Relaxed structures: Ga3NP2

In Ga3NP2, every Ga atom was replaced by B, Al or In. Each began in the structure of Ga3NP2, and the atoms and the lattice relaxed within its symmetry.

Ga3NP2 (P3m1), relaxed in WC (GPAW) (doubtful: the result may have an error that comes from the set-up or the analysis):
{"group": "P3m1", "cell": {"a": 3.668, "c": 9.034}, "sites": [["Ga", "1a", 0, 0, 0.0266], ["Ga", "1b", "1/3", "2/3", 0.3036], ["Ga", "1c", "2/3", "1/3", 0.6656], ["N", "1b", "1/3", "2/3", 0.0839], ["P", "1a", 0, 0, 0.7651], ["P", "1c", "2/3", "1/3", 0.4053]]}

B3NP2 (P3m1), unstable to distortion according to a learned potential, relaxed in r2SCAN (VASP) (doubtful: the result may have an error that comes from the set-up or the analysis):
{"group": "P3m1", "cell": {"a": 3.027, "c": 7.404}, "sites": [["B", "1a", 0, 0, 0.0233], ["B", "1b", "1/3", "2/3", 0.3049], ["B", "1c", "2/3", "1/3", 0.6668], ["N", "1b", "1/3", "2/3", 0.0909], ["P", "1a", 0, 0, 0.7602], ["P", "1c", "2/3", "1/3", 0.404]]}

Al3NP2 (P3m1), relaxed in WC (GPAW) (doubtful: the result may have an error that comes from the set-up or the analysis):
{"group": "P3m1", "cell": {"a": 3.609, "c": 8.982}, "sites": [["Al", "1a", 0, 0, 0.0302], ["Al", "1b", "1/3", "2/3", 0.2969], ["Al", "1c", "2/3", "1/3", 0.665], ["N", "1b", "1/3", "2/3", 0.0854], ["P", "1a", 0, 0, 0.7691], ["P", "1c", "2/3", "1/3", 0.4034]]}
